Crystal record: MnIr3O8 (R-3m)

This crystal was derived from MnPt3O8 (R-3m) by replacing Pt by Rh, then replacing Rh by Ir.

How was it computed?
rev-vdW-DF2: plane-wave DFT (VASP), gave the structure

Computing times, on virtual CPUs of a shared Intel Xeon server
Method | k-points | One run
rev-vdW-DF2 (VASP) | 7×7×7 | not given
r2SCAN+rVV10 (VASP) | 7×7×7 | not given
HSE06 (VASP) | 4×4×4 | not given
PBEsol+DMFT (w2dynamics) | 8×8×8 | 11 min on 8 CPUs
One run is the wall time to compute the 12-atom cell from scratch, at fixed geometry with those k-points, plus any analysis of its bands, orbitals and charges, which differs between methods. DMFT's k-points and times are for primitive cells, which can have fewer atoms, and one run covers its bands and all the iterations of its loop.

The formation energy's elemental references include antiferromagnetic fcc Mn. Optical values are for the mean permittivity over polarisations, from direct transitions, broadened by 0.1 eV or more, and lack excitons, local fields and phonons. They have a k-mesh of their own (10×10×10), which can leave them a few per cent off. Free electrons have Gaussian fillings of 0.2 eV here, and an assumed damping of 0.1 eV. In tests on known metals, the reflectance of orange or red light was typically 5 points off, but up to 30 in coloured ones such as copper and gold. Where d or f shells are partly filled, semilocal DFT can put their empty levels several eV too low, or make an insulator a metal, and the spectrum is then far off. In tests on known crystals, the index and extinction at 193 nm were typically 0.1 off, and at times 0.6. The density of states is a broadened average over interpolated bands, and can be 20% or more from the value at the Fermi level itself. The spins were started parallel, and another order may lie lower.

What does the calculation predict?
Property | rev-vdW-DF2
Formation energy (eV/atom) | −0.911
Spin moment per atom (μB) | 0.20
Volume per atom (Å³) | 11.72
Reflectance at 589 nm (%) | 17.1
Refractive index at 589 nm | 1.94
Extinction coefficient at 193 nm | 1.65
Density of states within 0.4 eV of E_F (states/eV per atom) | 0.69

It has no band gap in rev-vdW-DF2, and the states at the Fermi level are mainly Ir d and O p. Dynamical mean-field theory (PBEsol+DMFT in w2dynamics; U = 6.8 eV and J = 0.76 eV on Mn d; a static U of 8 eV on O p) describes the paramagnet at 600 K. Such results depend on U and J, and some true Mott insulators stay metals. The paramagnet is a metal whose carriers scatter off the localised d electrons of Mn, so no mass enhancement is given. It has unscreened d moments of up to 3.1 μB.

Where are the atoms?
The crystal is trigonal (R-3m). Its primitive cell in POSCAR format:
MnIr3O8
1.0
3.0846 1.7809 4.266
-3.0846 1.7809 4.266
0 -3.5618 4.266
O Mn Ir
8 1 3
Direct
0.2612 0.2612 0.2612
0.7388 0.7388 0.7388
0.2336 0.7477 0.2336
0.7664 0.2523 0.7664
0.2336 0.2336 0.7477
0.7664 0.7664 0.2523
0.7477 0.2336 0.2336
0.2523 0.7664 0.7664
0 0 0
0.5 0.5 0
0 0.5 0.5
0.5 0 0.5